Relaxed structures: NbMoAlC

One point defect at a time was put into NbMoAlC: Nb vacancy; Mo vacancy; C interstitial. The perfect cell has 32 atoms. Its lattice was held, and the atoms relaxed.

A neutral Nb vacancy in NbMoAlC (P-6m2), 32-atom cell, relaxed in PBE (GPAW):
{"group": "P3m1", "cell": {"a": 6.152, "c": 13.654}, "sites": [["Al", "1a", 0, 0, 0.5003], ["Al", "1c", "2/3", "1/3", 0.9973], ["Al", "3d", 0.0028, 0.5014, 0.5012], ["Al", "3d", 0.1611, 0.3221, 0.9967], ["C", "1b", "1/3", "2/3", 0.2568], ["C", "1b", "1/3", "2/3", 0.744], ["C", "3d", 0.3247, 0.1623, 0.7479], ["C", "3d", 0.3341, 0.167, 0.257], ["Mo", "1c", "2/3", "1/3", 0.343], ["Mo", "1c", "2/3", "1/3", 0.6538], ["Mo", "3d", 0.1627, 0.3254, 0.6619], ["Mo", "3d", 0.167, 0.3341, 0.3411], ["Nb", "1a", 0, 0, 0.1647], ["Nb", "3d", 0.5, 0.0001, 0.1651], ["Nb", "3d", 0.503, 0.0059, 0.8308]]}

A neutral Mo vacancy in NbMoAlC (P-6m2), 32-atom cell, relaxed in PBE (GPAW):
{"group": "P3m1", "cell": {"a": 6.152, "c": 13.654}, "sites": [["Al", "1a", 0, 0, 0.0005], ["Al", "1b", "1/3", "2/3", 0.4978], ["Al", "3d", 0.3263, 0.1631, 0.4973], ["Al", "3d", 0.5018, 0.0036, 0.0011], ["C", "1c", "2/3", "1/3", 0.2599], ["C", "1c", "2/3", "1/3", 0.7419], ["C", "3d", 0.1637, 0.3274, 0.2608], ["C", "3d", 0.1665, 0.3329, 0.7424], ["Mo", "1a", 0, 0, 0.6566], ["Mo", "3d", 0.0018, 0.5009, 0.6586], ["Mo", "3d", 0.0114, 0.5057, 0.3381], ["Nb", "1b", "1/3", "2/3", 0.1617], ["Nb", "1b", "1/3", "2/3", 0.8353], ["Nb", "3d", 0.3293, 0.1647, 0.1689], ["Nb", "3d", 0.3335, 0.1668, 0.8343]]}

A neutral C interstitial in NbMoAlC (P-6m2), 32-atom cell, relaxed in PBE (GPAW):
{"group": "P-6m2", "cell": {"a": 6.152, "c": 13.654}, "sites": [["Al", "1a", 0, 0, 0], ["Al", "1d", "1/3", "2/3", 0.5], ["Al", "3j", 0.0028, 0.5014, 0], ["Al", "3k", 0.3693, 0.1846, 0.5], ["C", "1b", 0, 0, 0.5], ["C", "2i", "2/3", "1/3", 0.2558], ["C", "6n", 0.1638, 0.3276, 0.2573], ["Mo", "2g", 0, 0, 0.3493], ["Mo", "6n", 0.0007, 0.5004, 0.3387], ["Nb", "2h", "1/3", "2/3", 0.1663], ["Nb", "6n", 0.3326, 0.1663, 0.1647]]}
